Trigonal SrNi3O4 from first principles

The starting structure is that of CaPd3O4 (Pm-3n), with Pd replaced by Ni, and Ca replaced by Sr.

Method
VASP relaxed the atoms and the lattice in PBE+U, with PBE PAW potentials (O, Ni_pv, Sr_sv), a 520 eV cutoff, Gaussian smearing of 0.05 eV, U = 6.2 eV on Ni d and 4×4×4 k-points along the computed cell's own vectors. r2SCAN was run once at that geometry, with no U, from the same starting spins. The spins are collinear and spin–orbit coupling is left out, so no moment has an orbital part. An atom's moment is the part within a sphere round it, so the atoms' moments needn't add up to the cell's. In a test, such moments on V to Ni lay typically 0.2 to 0.4 μB from measured ordered moments. In a test, a search of spin orders like the one below ended with antiparallel spins for three in four known antiferromagnets, and with parallel ones for seven in eight ferromagnets.

Computing times, on virtual CPUs of a shared server
Method | k-points | Work | Runs | Total CPU time
PBE+U (VASP) | 4×4×4 | 1 cell of 16 atoms, relaxed | 9 | 5.7 h
r2SCAN (VASP) | 4×4×4 | 1 cell of 16 atoms, fixed geometry | 1 | 30 min
A total includes any relaxation, mostly from another method's geometry, and further runs for band edges, spin states, other properties or references, whose cells and meshes can differ.

The PBE+U formation energy is against the pure elements, each relaxed by the same method but with no U on Ni. It includes the fitted corrections of Wang et al. (2021) that the Materials Project uses: −0.687 eV for each O and −2.541 eV for each Ni. In a test on known compounds, such values lay typically 0.05 eV per atom from measured enthalpies, and over 0.18 in one case of ten. It doesn't show whether the crystal is stable against other compounds.

Results
Property | Method and value
Net spin moment of the 16-atom cell | PBE+U gives 0.00 μB, r2SCAN gives 0.02 μB
Formation energy | PBE+U gives −1.393 eV/atom
Volume | PBE+U gives 12.20 Å³ per atom

In PBE+U the state given has antiparallel spins that cancel, and a gap at the computed k-points. Its spins started with sizes of 3 μB on Ni. The crystal was first relaxed from a start with parallel spins, and two other patterns of signs were then tried at that geometry. The lower lay 150 meV per atom of Ni below the first state, so it was relaxed in its turn and is the one given. The first had parallel spins, with a net moment of 11.32 μB for this cell. An order that wasn't tried may lie lower. The relaxation kept the symmetry of the atoms and their starting spins. Any distortions of under 0.02 Å were then averaged out. The crystal started in the space group Pm-3n and ended in R-3c. That change may belong to this one state at 0 K, and need not be seen in a sample. r2SCAN reached another spin state than PBE+U did.

Structure
The crystal is trigonal (R-3c). Its 16-atom cell in POSCAR format:
SrNi3O4
1.0
5.8005 0.0335 -0.0335
0.0335 5.8005 -0.0335
-0.0335 -0.0335 5.8005
O Ni Sr
8 6 2
Direct
0.2359 0.2641 0.25
0.75 0.2359 0.7359
0.75 0.75 0.25
0.2641 0.75 0.7641
0.7641 0.7359 0.75
0.25 0.7641 0.2641
0.25 0.25 0.75
0.7359 0.25 0.2359
0.9968 0.5032 0.25
0.0032 0.4968 0.75
0.5032 0.75 0.0032
0.4968 0.25 0.9968
0.75 0.9968 0.4968
0.25 0.0032 0.5032
0.5 0.5 0.5
0 0 0

Spin moments in μB, in the same order of atoms:
PBE+U: −0.02 −0.02 0.12 −0.02 0.02 0.02 −0.12 0.02 1.74 −1.74 1.74 −1.74 1.74 −1.74 0.00 0.00
r2SCAN: −0.05 −0.05 −0.03 −0.05 0.05 0.05 0.03 0.05 −0.93 0.94 −0.93 0.94 −0.93 0.94 0.00 0.00